Relaxed structures: MnSe

In MnSe, one Mn atom in 12 (7-fold site) was replaced by Cr, Ga or Ag. All runs used one cell of 24 atoms, in which the atoms and the lattice relaxed.

MnSe (Pmm2), spin-polarized, relaxed in r2SCAN:
{"group": "Pmm2", "cell": {"a": 3.776, "b": 11.573, "c": 6.535}, "sites": [["Mn", "1a", 0, 0, 0.0147], ["Mn", "1b", 0, 0.5, 0.5149], ["Mn", "2h", 0.5, 0.2046, 0.9234], ["Mn", "2h", 0.5, 0.2954, 0.4237], ["Se", "1c", 0.5, 0, 0.7624], ["Se", "1d", 0.5, 0.5, 0.2626], ["Se", "2g", 0, 0.1848, 0.2057], ["Se", "2g", 0, 0.3153, 0.706]]}

MnSe (started in Pmm2), spin-polarized, relaxed in PBEsol:
{"group": "Amm2", "cell": {"a": 3.598, "b": 10.988, "c": 5.826}, "sites": [["Mn", "2a", 0, 0, 0.9859], ["Mn", "4e", 0.5, 0.1926, 0.9329], ["Se", "2b", 0.5, 0, 0.7099], ["Se", "4d", 0, 0.1705, 0.2371]]}

Cr substituting for Mn (7-fold site) in MnSe (Pmm2), 1 in 12, spin-polarized, relaxed in r2SCAN:
24
Lattice="-3.7658 -0.0484 -6.4683 -3.7658 0.0484 6.4683 3.7658 11.5829 0.0957" pbc="T T T"
Mn 0.017 11.531 -6.254
Se -3.755 2.076 -5.102
Se 0.024 9.386 -5.017
Se -1.883 5.79 -4.757
Mn -1.883 3.416 -3.709
Mn -1.883 8.097 -3.622
Se -3.768 3.649 -1.881
Se 0.002 3.649 -1.881
Se -3.807 7.871 -1.821
Se 0.041 7.871 -1.821
Se -1.883 11.566 -1.462
Se 1.883 11.553 -1.406
Mn -5.649 2.363 -0.495
Mn -1.883 2.372 -0.461
Mn -1.883 9.21 -0.437
Mn 1.883 9.166 -0.396
Mn -0.017 11.579 0.215
Se -3.777 2.125 1.366
Se -0.024 9.435 1.451
Se -1.883 5.804 1.657
Mn -1.883 3.479 2.718
Cr -1.883 8.34 2.88
Mn -3.721 5.824 3.315
Mn -0.044 5.824 3.315

Cr substituting for Mn (7-fold site) in MnSe (Pmm2), 1 in 12, spin-polarized, relaxed in PBEsol:
24
Lattice="-3.5856 -0.0359 -5.7917 -3.5856 0.0359 5.7917 3.5856 10.9892 0.0677" pbc="T T T"
Se -1.793 5.484 -4.552
Se -3.581 1.843 -4.393
Se 0.004 9.061 -4.335
Mn -1.793 3.367 -3.266
Mn -1.793 7.562 -3.205
Se -5.378 -0.003 -1.685
Se -1.793 -0.01 -1.645
Se -3.593 3.616 -1.51
Se 0.008 3.616 -1.51
Se -3.631 7.332 -1.482
Se 0.046 7.332 -1.482
Mn -5.378 2.114 -0.382
Mn -1.793 2.118 -0.367
Mn -1.793 8.852 -0.365
Mn 1.793 8.845 -0.322
Mn -0.013 10.984 0.017
Se -1.793 5.539 1.196
Se -3.59 1.879 1.398
Se -0.004 9.096 1.456
Mn -1.793 3.417 2.492
Cr -1.793 7.695 2.555
Mn -3.557 5.522 2.818
Mn -0.029 5.522 2.818
Mn 0.013 11.02 5.808

Ga substituting for Mn (7-fold site) in MnSe (Pmm2), 1 in 12, spin-polarized, relaxed in r2SCAN:
24
Lattice="-3.7566 -0.0937 -6.4434 -3.7566 0.0937 6.4434 3.7566 11.4554 0.1749" pbc="T T T"
Mn -3.74 -0.075 -6.377
Se -3.699 1.944 -4.984
Se 0.008 9.251 -4.943
Se -1.878 5.736 -4.671
Mn -1.878 3.354 -3.576
Mn -1.878 8.015 -3.479
Se -3.776 3.729 -1.804
Se 0.02 3.729 -1.804
Se -5.635 0.025 -1.602
Se -3.733 7.738 -1.648
Se -0.024 7.738 -1.648
Se -1.878 0.079 -1.532
Mn -5.635 2.379 -0.442
Mn -1.878 9.111 -0.395
Mn 1.878 9.138 -0.381
Mn -1.878 2.542 -0.27
Mn -3.773 0.019 0.066
Se -1.878 5.284 1.379
Se -3.814 2.038 1.46
Se -0.008 9.344 1.501
Mn -1.878 3.242 2.862
Ga -1.878 8.089 2.879
Mn -3.526 5.871 3.155
Mn -0.231 5.871 3.155

Ga substituting for Mn (7-fold site) in MnSe (Pmm2), 1 in 12, spin-polarized, relaxed in PBEsol:
24
Lattice="-3.5864 -0.021 -5.8416 -3.5864 0.021 5.8416 3.5864 10.9401 0.0368" pbc="T T T"
Se -1.793 5.537 -4.492
Se -3.544 1.817 -4.44
Se -0.052 9.112 -4.408
Mn -1.793 3.38 -3.254
Mn -1.793 7.589 -3.136
Se -5.38 0.021 -1.707
Se -1.793 0.05 -1.691
Se -3.623 3.652 -1.554
Se 0.037 3.652 -1.554
Se -3.555 7.297 -1.396
Se -0.032 7.297 -1.396
Mn -5.38 2.138 -0.41
Mn 1.793 8.847 -0.366
Mn -1.793 8.857 -0.373
Mn -1.793 2.189 -0.315
Mn -3.583 0.011 -0.103
Se -1.793 5 0.99
Se -3.629 1.838 1.401
Se 0.052 9.133 1.434
Mn -1.793 3.22 2.549
Ga -1.793 7.634 2.527
Mn -3.371 5.53 2.741
Mn -0.215 5.53 2.741
Mn -3.59 0.032 5.738

Ag substituting for Mn (7-fold site) in MnSe (Pmm2), 1 in 12, spin-polarized, relaxed in r2SCAN:
24
Lattice="-3.7594 0.034 -6.4876 -3.7594 -0.034 6.4876 3.7594 11.6299 -0.0623" pbc="T T T"
Se -0.097 9.586 -5.238
Se -3.747 2.128 -5.127
Se -1.88 5.837 -4.803
Mn -1.88 8.232 -3.763
Mn -1.88 3.451 -3.721
Mn 0.04 5.845 -3.198
Se -3.76 3.723 -1.877
Se 0.001 3.723 -1.877
Se -3.693 7.953 -1.883
Se -0.067 7.953 -1.883
Se -1.88 0.079 -1.628
Se -1.88 11.605 -1.615
Mn 1.88 9.279 -0.666
Mn -5.639 2.375 -0.505
Mn -1.88 2.441 -0.464
Mn -1.88 9.194 -0.435
Mn -3.73 0.014 0.033
Mn -0.029 0.014 0.033
Se 0.097 9.552 1.25
Se -3.772 2.094 1.361
Se -1.88 5.593 1.62
Ag -1.88 8.223 2.61
Mn -1.88 3.353 2.782
Mn -0.04 5.811 3.29

Ag substituting for Mn (7-fold site) in MnSe (Pmm2), 1 in 12, spin-polarized, relaxed in PBEsol:
24
Lattice="-3.6022 0.053 -5.8268 -3.6022 -0.053 5.8268 3.6022 11.0852 -0.093" pbc="T T T"
Se -1.801 5.623 -4.591
Se -0.112 9.335 -4.575
Se -3.591 1.924 -4.452
Mn -1.801 3.449 -3.318
Mn -1.801 7.737 -3.282
Se -1.801 11.093 -1.773
Se -1.801 0.041 -1.737
Se -3.608 3.673 -1.531
Se 0.005 3.673 -1.531
Se -3.563 7.448 -1.52
Se -0.04 7.448 -1.52
Mn 1.801 8.969 -0.553
Mn -5.403 2.144 -0.405
Mn -1.801 2.158 -0.393
Mn -1.801 8.993 -0.429
Mn -3.576 0.031 -0.12
Se -1.801 5.209 1.153
Se 0.112 9.282 1.252
Se -3.614 1.871 1.374
Ag -1.801 7.663 2.225
Mn -1.801 3.293 2.563
Mn -3.569 5.501 2.808
Mn -0.034 5.501 2.808
Mn -3.629 -0.022 5.707
